Orthorhombic KSbCuO3 from first principles

KSbCuO3 was built from KScCuO3 (Imm2; itself made from Sr2CuO3 by substitution) by replacing Sc by Sb.

The geometry is from PBEsol (420 eV cutoff) under symmetry constraints. Values from the machine-learned potential SevenNet-0 and r2SCAN follow a separate relaxation.

Computing times, on virtual CPUs of a shared Intel Xeon (Granite Rapids) server
Method | k-points | One run
PBEsol | 11×11×11 | 4.3 min on 1 CPU
r2SCAN | 11×11×11 | 95 s on 2 CPUs
SevenNet-0 | n/a | under 1 s on 1 CPU
One run is the wall time to compute the 6-atom cell from scratch, at fixed geometry with those k-points, plus any analysis of its bands, orbitals and charges, which differs between methods.

A machine-learned potential finds that this structure, once disturbed, distorts and gains at least 219 meV per atom. The density of states is a broadened average over interpolated bands, and can be 20% or more from the value at the Fermi level itself.

The crystal is orthorhombic (Imm2). Its primitive cell in extended XYZ format, in Å:
6
Lattice="-3.506 0 0 0 3.883 0 1.753 -1.9415 -6.0315" pbc="T T T"
O -1.753 1.942 -5.881
O -1.753 0 -4.216
O 0 1.942 -2.073
K -1.753 0 -1.739
Sb 0 1.942 -4.103
Cu 0 1.942 -0.083

Formation energy (eV/atom): PBEsol gives −0.922, SevenNet-0 gives −0.905, r2SCAN gives −0.942
Volume per atom (Å³): PBEsol gives 13.69, SevenNet-0 gives 14.09, r2SCAN gives 13.97
Density of states at E_F (states/eV per atom): PBEsol gives 0.20, r2SCAN gives 0.19

It has no band gap in PBEsol, and the states at the Fermi level are mainly O p and Cu d.

At 0 K, SevenNet-0 finds it unstable, with imaginary vibration at the zone centre (down to 317i cm⁻¹).